Crystal record: InAuPdSn (P3m1)

The starting structure is that of PdAuSn2 (P-3m1), with 1/2 of the Sn replaced by In in one ordered arrangement.

The geometry is from PBEsol (VASP, 450 eV cutoff) under symmetry constraints. Values from the machine-learned potential PET-MAD-S 1.6 follow a separate relaxation.

Computing times, on virtual CPUs of a shared server
Method | k-points | One run
PBEsol (VASP) | 10×10×6 | not given
r2SCAN (GPAW) | 10×10×6 | 4.5 min on 4 CPUs
PET-MAD-S 1.6 | n/a | under 1 s on 1 CPU
One run is the wall time to compute the 4-atom cell from scratch, at fixed geometry with those k-points, plus any analysis of its bands, orbitals and charges, which differs between methods.

The plasma energy is the unscreened one, from the bands' slopes on the Fermi surface, which was sampled on a fine grid of its own, and not on the k-mesh. It is not the plasmon's energy, which is shifted by transitions between bands. Among metals that have been measured, Drude fits to optical data mostly come within 10% of such values for simple and noble metals. They are up to about 40% lower for transition metals and their compounds, and lower still for strongly correlated ones. The mean over directions is a root mean square. Spin-orbit coupling can matter with Au: in tests on metals with 5d elements, it lowered the plasma energy by 5% typically and 17% at most. The product ρλ of resistivity and mean free path follows from the Fermi surface alone, which was sampled on a fine grid of its own, and not on the k-mesh. It assumes one mean free path λ for all electrons, and gives neither ρ nor λ by itself. The smaller it is, the less resistivity a thin film's or wire's surfaces add. As a guide to real films it is rough: among metals that have been measured, fits to resistivity against thickness match it for some, and are larger for most, at times tenfold. The mean over directions is a harmonic one, and can be far from the value in any one direction: here the values in the basal plane and along c differ by a factor of up to 1.7. Spin-orbit coupling can matter with Au: in tests on W and Pt, it raised ρλ by 10 to 25%.

Trigonal, P3m1 (No. 156), with a = 4.191 Å, c = 5.471 Å
Pd 1a (0, 0, 0.998)
In 1b (1/3, 2/3, 0.236)
Sn 1c (2/3, 1/3, 0.768)
Au 1a (0, 0, 0.499)

Property | Method and value
Formation energy (eV/atom) | PBEsol gives −0.370, PET-MAD-S 1.6 gives −0.365
Volume per atom (Å³) | PBEsol gives 20.80, PET-MAD-S 1.6 gives 21.22
Drude plasma energy (mean over directions), in eV | PBEsol gives 7.14
Resistivity times mean free path, ρλ (mean over directions), in 10⁻¹⁶ Ω m² | PBEsol gives 9.4

It has no band gap in PBEsol.

At 0 K, PBEsol finds no imaginary vibration at the zone centre.